Computed properties of BaSr2Au3Zn6Ga3 (Fmm2)

This crystal was modelled from BaAuZn2Ge (I4mm) by replacing Ge by Ga, then replacing 66.7% of the Ba by Sr in an ordered pattern.

How was it computed?
Structure relaxed by r2SCAN in a DFT program. Relaxed separately: PBEsol and the machine-learned potential MACE-MPA-0.

Computing times, on virtual CPUs of a shared AMD EPYC server
Method | k-points | One run
r2SCAN | 8×8×8 | 3.7 min on 4 CPUs
PBEsol | 8×8×8 | 3.7 min on 2 CPUs
HSE06 | 8×8×8 | 7.5 min on 16 CPUs
MACE-MPA-0 | n/a | under 1 s on 1 CPU
One run is the wall time to compute the 15-atom cell from scratch, at fixed geometry with those k-points, plus any analysis of its bands, orbitals and charges, which differs between methods.

The density of states is a broadened average over interpolated bands, and can be 20% or more from the value at the Fermi level itself. The k-mesh alone changes the proportions of a cell here by 1.7%, so axial ratios and single lattice constants are uncertain by about that much.

What does the calculation predict?
Property | Method and value
Formation energy (eV/atom) | r2SCAN gives −0.476, PBEsol gives −0.427, MACE-MPA-0 gives −0.433
Volume per atom (Å³) | r2SCAN gives 21.22, PBEsol gives 20.68, MACE-MPA-0 gives 22.11
Bulk modulus (GPa) | MACE-MPA-0 gives 51
Density of states within 0.4 eV of E_F (states/eV per atom) | r2SCAN gives 0.44, PBEsol gives 0.48

It has no band gap in r2SCAN. It has none in HSE06 either.

What is known of its stability?
At 0 K, MACE-MPA-0 finds no imaginary vibration in a supercell of 60 atoms.

Where are the atoms?
{"space_group": "Fmm2 (No. 42)", "abc_angstrom": [6.299, 19.002, 10.638], "angles": [90, 90, 90], "sites": [["Zn", "16e", 0.2474, 0.0868, 0.4231], ["Zn", "8b", 0.25, 0.25, 0.4244], ["Ga", "4a", 0, 0, 0.0369], ["Ga", "8c", 0, 0.3309, 0.0453], ["Sr", "8c", 0, 0.1667, 0.1693], ["Ba", "4a", 0, 0, 0.6697], ["Au", "8c", 0, 0.3305, 0.2884], ["Au", "4a", 0, 0, 0.2896]]}